Tetragonal AuCd2GaTe4 from first principles

AuCd2GaTe4 was built from CuCd2GaTe4 (I-42m) by replacing Cu by Au.

Method
HSE06: hybrid DFT (our DFT code), gave the structure
r2SCAN: meta-GGA DFT (our DFT code), relaxed for itself
SevenNet-0: machine-learned potential, relaxed for itself

Computing times, on virtual CPUs of a shared AMD EPYC server
Method | k-points | One run
HSE06 (our DFT code) | 5×5×5 | 1.7 min on 6 CPUs
r2SCAN (our DFT code) | 5×5×5 | 86 s on 1 CPU
rSCAN (GPAW) | 5×5×5 | not given
SCAN+rVV10 (VASP) | 5×5×5 | not given
B3LYP (our DFT code) | 3×3×3 | 61 s on 2 CPUs
SevenNet-0 | n/a | under 1 s on 1 CPU
One run is the wall time to compute the 8-atom cell from scratch, at fixed geometry with those k-points, plus any analysis of its bands, orbitals and charges, which differs between methods. Semilocal runs correct the energies, forces and stresses of B3LYP (our DFT code) for a coarse k-mesh, and a single run's time leaves them out.

Spin-orbit coupling is left out of the properties listed below, though the crystal holds Te.

Structure
data_AuCd2GaTe4
_symmetry_space_group_name_H-M 'I-42m'
_symmetry_Int_Tables_number 121
_cell_length_a 6.405
_cell_length_b 6.405
_cell_length_c 12.724
_cell_angle_alpha 90
_cell_angle_beta 90
_cell_angle_gamma 90
loop_
_atom_site_label
_atom_site_fract_x
_atom_site_fract_y
_atom_site_fract_z
Au1 0 0 0
Ga1 0 0 0.5
Cd1 0 0.5 0.25
Te1 0.2423 0.2423 0.3833

Cd has 4 Te at 2.83 Å; Ga has 4 Te at 2.65 Å.

Stability
At 0 K, HSE06 finds no imaginary vibration at the zone centre.

Properties
Property | HSE06 | r2SCAN | SevenNet-0
Band gap (eV) | 0.81 | 0.39 | n/a
Formation energy (eV/atom) | −0.450 | −0.403 | −0.383
Volume per atom (Å³) | 32.62 | 32.55 | 33.82
Bulk modulus (GPa) | n/a | n/a | 37
Harmonic-mean electron mass (m_e) | n/a | 0.043 | n/a
Harmonic-mean hole mass (m_e) | n/a | 0.12 | n/a

Local-orbital PBEsol in the program SIESTA disagrees on the formation energy, giving −0.187 eV/atom. All-electron PBEsol in the program FLEUR disagrees on the band gap, giving 0.00 eV.